VSn4S5Se5 (Cm)

The starting structure is that of SnSe2 (P-3m1), with 1/2 of the Se replaced by S and 1/5 of the Sn replaced by V in one ordered arrangement.

Method
VASP relaxed the cell in PBE+D3(BJ), with PBE PAW potentials (S, V_sv, Se, Sn_d), a 500 eV cutoff, Gaussian smearing of 0.02 eV.

Computing times, on virtual CPUs of a shared server
Method | k-points | One run
PBE+D3(BJ) (VASP) | 7×3×7 | 4.5 min on 16 CPUs
r2SCAN (VASP) | 7×3×7 | 11 min on 16 CPUs
One run is the wall time to compute the 15-atom cell from scratch, at fixed geometry with those k-points, plus any analysis of its bands, orbitals and charges, which differs between methods.

The formation energy's elemental references include the S8 molecule. The spins were started parallel, and another order may lie lower.

Structure
The crystal is monoclinic (Cm). Its primitive cell in extended XYZ format, in Å:
15
Lattice="0 3.6839 0 -2.228 0 8.461 11.2643 -1.8419 -0.3844" pbc="T T T"
S 10.248 1.842 1.983
S 4.762 1.842 5.593
S 6.77 1.842 0.754
S 2.295 0 7.197
S 4.058 0 2.758
V 3.327 0 5.156
Se 1.706 1.842 4.219
Se -1.291 0 5.873
Se 7.604 0 3.917
Se 7.175 0 7.302
Se 1.812 1.842 0.705
Sn 9.016 1.842 8.052
Sn 8.509 0 1.375
Sn 5.772 1.842 3.133
Sn 0.529 1.842 6.595

V has 4 S at 2.29 to 2.51 and 2 Se at 2.63 Å.

Properties
Property | PBE+D3(BJ)
Formation energy (eV/atom) | −0.470